Computed properties of Mo3P2 (P4/mbm)

This crystal was derived from Mo3B2 (P4/mbm) by replacing B by Al, then replacing Al by P.

Structure relaxed by r2SCAN in the program VASP. Relaxed separately: PBEsol (VASP), the machine-learned potential PET-OMat-S and LAK (VASP).

Computing times, on virtual CPUs of a shared Intel Xeon server
Method | k-points | One run
r2SCAN (VASP) | 5×5×10 | 3.5 min on 1 CPU
PBEsol (VASP) | 5×5×10 | 76 s on 1 CPU
LAK (VASP) | 5×5×10 | 2.5 min on 2 CPUs
PET-OMat-S | n/a | under 1 s on 1 CPU
One run is the wall time to compute the 10-atom cell from scratch, at fixed geometry with those k-points, plus any analysis of its bands, orbitals and charges, which differs between methods.

A machine-learned potential finds that this structure, once disturbed, distorts and gains at least 48 meV per atom. The formation energy's elemental references include orthorhombic P. Optical values are for the mean permittivity over polarisations, from direct transitions, broadened by 0.1 eV or more, and lack excitons, local fields and phonons. They have a k-mesh of their own (8×8×16), which can leave them a few per cent off. Free electrons have Gaussian fillings of 0.2 eV here, and an assumed damping of 0.1 eV. In tests on known metals, the reflectance of orange or red light was typically 5 points off, but up to 30 in coloured ones such as copper and gold. In tests on known crystals, the index and extinction at 193 nm were typically 0.1 off, and at times 0.6. The density of states is a broadened average over interpolated bands, and can be 20% or more from the value at the Fermi level itself.

{"space_group": "P4/mbm (No. 127)", "abc_angstrom": [6.657, 6.657, 3.175], "angles": [90, 90, 90], "sites": [["P", "4g", 0.1543, 0.3457, 0], ["Mo", "2a", 0, 0, 0], ["Mo", "4h", 0.3559, 0.1441, 0.5]]}

Formation energy (eV/atom): r2SCAN gives −0.259, PBEsol gives −0.364, PET-OMat-S gives −0.284, LAK gives −0.215
Volume per atom (Å³): r2SCAN gives 14.07, PBEsol gives 13.81, PET-OMat-S gives 14.14, LAK gives 14.43
Reflectance at 589 nm (%): r2SCAN gives 67.3, PBEsol gives 66.5, LAK gives 67.9
Refractive index at 589 nm: r2SCAN gives 2.63, PBEsol gives 2.60, LAK gives 2.65
Extinction coefficient at 193 nm: r2SCAN gives 2.28, PBEsol gives 2.50, LAK gives 2.30
Density of states at E_F (states/eV per atom): r2SCAN gives 0.72, PBEsol gives 0.79, LAK gives 0.71
Highest phonon at Γ (cm⁻¹): PBEsol gives 419, PET-OMat-S gives 395

It has no band gap in r2SCAN, and the states at the Fermi level are mainly Mo d.

At 0 K, PBEsol finds it unstable against strain.